Crystal record: BaSrRu2Ir2O12 (C2)

This crystal was built from SrRuIrO6 (P312) by replacing 50% of the Sr by Ba in an ordered pattern. Under r2SCAN, the cell relaxed in another spin state than its last run found. The relaxed state has a net moment of 2.1 μB per cell, against 2.0, and lies 0.491 eV per cell higher. The last r2SCAN run on this cell left a force of 0.28 eV/Å and a stress of 1.8 GPa, so it isn't at rest in the electronic state that this run found.

How was it computed?
We optimised the atoms and lattice with plane-wave r2SCAN in VASP, keeping the symmetry. For comparison we relaxed it with PBEsol (VASP) and the machine-learned potential MACE-MPA-0.

Computing times, on virtual CPUs of a shared Intel Xeon server
Method | k-points | One run
r2SCAN (VASP) | 7×7×7 | 20 min on 16 CPUs
PBEsol (VASP) | 7×7×7 | 11 min on 16 CPUs
HSE06 (VASP) | 4×4×4 | 6.6 h on 16 CPUs
MACE-MPA-0 | n/a | under 1 s on 1 CPU
One run is the wall time to compute the 18-atom cell from scratch, at fixed geometry with those k-points, plus any analysis of its bands, orbitals and charges, which differs between methods.

r2SCAN often misses the gap of magnetic compounds like this one. The spins were started parallel, and another order may lie lower.

Where are the atoms?
The crystal is monoclinic, C2 (No. 5), with a = 11.922 Å, b = 9.191 Å, c = 5.305 Å, β = 116.4°. Its sites are O 4c (0.3475, 0.192, 0.537), 4c (0.3492, 0.698, 0.042), 4c (0.3496, 0.303, 0.051), 4c (0.1529, 0.310, 0.461), 4c (0.3489, 0.498, 0.454), 4c (0.1521, 0.498, 0.034); Ba 2a (0, 0.999, 0); Sr 2b (0, 0.501, 1/2); Ru 4c (0.2498, 0.333, 0.251); Ir 4c (0.2497, 0.667, 0.247).

What is known of its stability?
At 0 K, MACE-MPA-0 finds no imaginary vibration in a supercell of 36 atoms. Its r2SCAN energy of mixing from SrRuIrO6 and BaRuIrO6 in the P312 structure is −8 meV/atom.

What does the calculation predict?
Property | Method and value
Formation energy (eV/atom) | PBEsol gives −1.451, MACE-MPA-0 gives −1.523
Spin moment per atom (μB) | PBEsol gives 0.11
Volume per atom (Å³) | PBEsol gives 14.22, MACE-MPA-0 gives 15.23
Bulk modulus (GPa) | MACE-MPA-0 gives 82